Relaxed structures: CaAgAs

In CaAgAs, every Ag atom was replaced by In or Hg. Each began in the structure of CaAgAs, and the atoms and the lattice relaxed within its symmetry.

CaInAs (P63/mmc), held on the lattice of CaAgAs, relaxed in PBEsol (GPAW):
{"group": "P6_3/mmc", "cell": {"a": 4.426, "c": 7.681}, "sites": [["As", "2c", "1/3", "2/3", 0.25], ["Ca", "2a", 0, 0, 0], ["In", "2d", "1/3", "2/3", 0.75]]}
